Relaxed structures: BiSeI

Films of BiSeI with (010) faces were cut to different thicknesses. Each has the bulk's composition, and bare surfaces. The in-plane lattice was held at the bulk's, and all atoms relaxed.

BiSeI (Pnma), relaxed in r2SCAN (VASP):
{"group": "Pnma", "cell": {"a": 8.962, "b": 4.259, "c": 11.025}, "sites": [["Bi", "4c", 0.1148, 0.75, 0.8718], ["I", "4c", 0.0206, 0.75, 0.3193], ["Se", "4c", 0.1693, 0.25, 0.0419]]}

BiSeI (Pnma), relaxed in PBEsol (VASP):
{"group": "Pnma", "cell": {"a": 8.629, "b": 4.186, "c": 10.627}, "sites": [["Bi", "4c", 0.1296, 0.75, 0.8712], ["I", "4c", 0.0202, 0.75, 0.3253], ["Se", "4c", 0.1726, 0.25, 0.0499]]}

The (010) surface of BiSeI (Pnma), 4.2 Å film, relaxed in r2SCAN (VASP):
12
Lattice="11.0126 0 0 0 8.968 0 0 0 15.1165" pbc="T T F"
Se 6.08 3.375 6.097
Se 10.439 7.86 6.097
I 3.561 0.153 6.179
I 1.945 4.637 6.179
Bi 9.53 1.133 7.351
Bi 6.989 5.617 7.351
Bi 4.024 3.351 7.765
Bi 1.483 7.835 7.765
I 9.068 4.331 8.938
I 7.451 8.815 8.938
Se 0.574 1.109 9.02
Se 4.932 5.593 9.02

The (010) surface of BiSeI (Pnma), 4.2 Å film, relaxed in PBEsol (VASP):
12
Lattice="10.6218 0 0 0 8.6292 0 0 0 15.1165" pbc="T T F"
I 3.489 0.177 6.048
I 1.821 4.491 6.048
Se 5.973 3.176 6.152
Se 9.96 7.491 6.152
Bi 9.132 1.15 7.419
Bi 6.8 5.465 7.419
Bi 3.821 3.165 7.698
Bi 1.49 7.479 7.698
Se 0.662 1.138 8.965
Se 4.649 5.453 8.965
I 8.8 4.138 9.069
I 7.132 8.452 9.069

The (010) surface of BiSeI (Pnma), 6.3 Å film, relaxed in r2SCAN (VASP):
18
Lattice="11.0126 0 0 0 8.968 0 0 0 17.233" pbc="T T F"
Se 5.923 2.971 6.393
Se 10.596 7.455 6.393
I 3.287 0.417 6.6
Bi 9.626 0.803 6.643
I 2.219 4.902 6.6
Bi 6.893 5.287 6.643
I 7.362 0.132 8.616
Se 0.38 1.447 8.616
Bi 3.939 3.268 8.616
I 9.157 4.616 8.616
Se 5.126 5.931 8.616
Bi 1.567 7.752 8.616
I 3.287 0.417 10.633
Bi 9.626 0.803 10.59
I 2.219 4.902 10.633
Bi 6.893 5.287 10.59
Se 5.923 2.971 10.84
Se 10.596 7.455 10.84

The (010) surface of BiSeI (Pnma), 6.3 Å film, relaxed in PBEsol (VASP):
18
Lattice="10.6218 0 0 0 8.6292 0 0 0 17.233" pbc="T T F"
Se 5.787 2.84 6.389
Se 10.146 7.155 6.389
I 3.209 0.396 6.632
I 2.102 4.711 6.632
Bi 9.193 0.871 6.691
Bi 6.739 5.186 6.691
I 6.964 0.085 8.616
Se 0.408 1.425 8.616
Bi 3.864 3.004 8.616
I 8.968 4.4 8.616
Se 4.903 5.74 8.616
Bi 1.447 7.319 8.616
Bi 9.193 0.871 10.542
Bi 6.739 5.186 10.542
I 3.209 0.396 10.601
I 2.102 4.711 10.601
Se 5.787 2.84 10.844
Se 10.146 7.155 10.844

The (010) surface of BiSeI (Pnma), 8.5 Å film, relaxed in r2SCAN (VASP):
24
Lattice="11.0126 0 0 0 8.968 0 0 0 19.3494" pbc="T T F"
Se 5.95 3.485 6.106
Se 10.569 7.969 6.106
I 3.533 0.606 6.517
I 1.973 5.09 6.517
Bi 9.535 1.307 6.925
Bi 6.984 5.791 6.925
Bi 4.1 3.587 8.072
Bi 1.406 8.071 8.072
I 7.455 0.06 8.578
I 9.063 4.544 8.578
Se 0.39 1.628 8.79
Se 5.116 6.112 8.79
Se 5.897 2.856 10.559
Se 10.622 7.34 10.559
I 1.949 4.424 10.772
I 3.557 8.908 10.772
Bi 9.606 0.897 11.278
Bi 6.912 5.381 11.278
Bi 4.028 3.177 12.425
Bi 1.478 7.661 12.425
I 9.039 3.878 12.832
I 7.48 8.362 12.832
Se 0.443 0.999 13.243
Se 5.063 5.483 13.243

The (010) surface of BiSeI (Pnma), 8.5 Å film, relaxed in PBEsol (VASP):
24
Lattice="10.6218 0 0 0 8.6292 0 0 0 19.3494" pbc="T T F"
Se 5.892 3.219 6.178
Se 10.041 7.534 6.178
I 3.431 0.459 6.475
I 1.88 4.774 6.475
Bi 9.09 1.258 7.015
Bi 6.842 5.573 7.015
Bi 3.985 3.279 8.097
Bi 1.326 7.593 8.097
Se 0.443 1.555 8.784
I 8.809 4.297 8.768
Se 4.868 5.87 8.784
I 7.123 8.611 8.768
I 3.499 0.018 10.582
Se 5.754 2.759 10.566
I 1.812 4.332 10.582
Se 10.179 7.074 10.566
Bi 9.296 1.036 11.253
Bi 6.637 5.35 11.253
Bi 3.78 3.057 12.334
Bi 1.531 7.371 12.334
I 8.742 3.855 12.874
I 7.191 8.17 12.874
Se 0.581 1.096 13.172
Se 4.73 5.41 13.172
